Relaxed structures: EuCu

In EuCu, every Eu atom was replaced by Zn, Y or Gd. Each began in the structure of EuCu, and the atoms and the lattice relaxed within its symmetry.

EuCu (Pm-3m), spin-polarized, relaxed in PBE (VASP):
{"group": "Pm-3m", "cell": {"a": 3.619}, "sites": [["Cu", "1a", 0, 0, 0], ["Eu", "1b", 0.5, 0.5, 0.5]]}

GdCu (Pm-3m), spin-polarized, relaxed in PBE (VASP):
{"group": "Pm-3m", "cell": {"a": 3.512}, "sites": [["Cu", "1a", 0, 0, 0], ["Gd", "1b", 0.5, 0.5, 0.5]]}
